Computed properties of Mg2Sc6N (Fm-3m)

Mg2Sc6N was modelled from Mg2Sc6O (Fm-3m) by replacing O by N.

Structure relaxed by r2SCAN in our DFT code. Relaxed separately: the hybrid HSE06 (our DFT code), PBEsol (our DFT code) and the machine-learned potential MACE-MPA-0.

Computing times, on virtual CPUs of a shared AMD EPYC server
Method | k-points | One run
r2SCAN (our DFT code) | 6×6×6 | 27 s on 1 CPU
PBEsol (our DFT code) | 6×6×6 | 14 s on 1 CPU
r2SCAN+rVV10 (VASP) | 6×6×6 | not given
mBEEF (VASP) | 6×6×6 | not given
HSE06 (our DFT code) | 6×6×6 | 46 s on 6 CPUs
HISS (our DFT code) | 6×6×6 | 50 s on 6 CPUs
MACE-MPA-0 | n/a | under 1 s on 1 CPU
One run is the wall time to compute the 9-atom cell from scratch, at fixed geometry with those k-points, plus any analysis of its bands, orbitals and charges, which differs between methods.

HSE06 tends to make a metal's bands too wide and its moments too large, so a GGA is often nearer to measurement. The density of states is a broadened average over interpolated bands, and can be 20% or more from the value at the Fermi level itself. A review of the runs doubts the density of states from PBEsol (our DFT code), as the average over energy may be far from the value at the Fermi level itself, and can even change the other way.

Property | r2SCAN | HSE06 | PBEsol | MACE-MPA-0
Formation energy (eV/atom) | −0.502 | −0.477 | −0.466 | −0.440
Volume per atom (Å³) | 21.18 | 21.19 | 20.58 | 21.48
Bulk modulus (GPa) | n/a | 65 | 65 | 64
Density of states at E_F (states/eV per atom) | 0.80 | 0.54 | 1.13 | n/a
Shear modulus (GPa) | n/a | 50 | 42 | 26
Debye temperature from elasticity (K) | n/a | 492 | 451 | 362
Highest phonon at Γ (cm⁻¹) | n/a | 399 | 415 | 391

It has no band gap in r2SCAN, and the states at the Fermi level are mainly Sc d. It has none in HSE06 or HISS either.

At 0 K, r2SCAN finds no imaginary vibration in a supercell of 72 atoms.

data_Mg2Sc6N
_symmetry_space_group_name_H-M 'Fm-3m'
_symmetry_Int_Tables_number 225
_cell_length_a 9.136
_cell_length_b 9.136
_cell_length_c 9.136
_cell_angle_alpha 90
_cell_angle_beta 90
_cell_angle_gamma 90
loop_
_atom_site_label
_atom_site_fract_x
_atom_site_fract_y
_atom_site_fract_z
N1 0 0 0
Mg1 0.25 0.25 0.25
Sc1 0 0 0.2423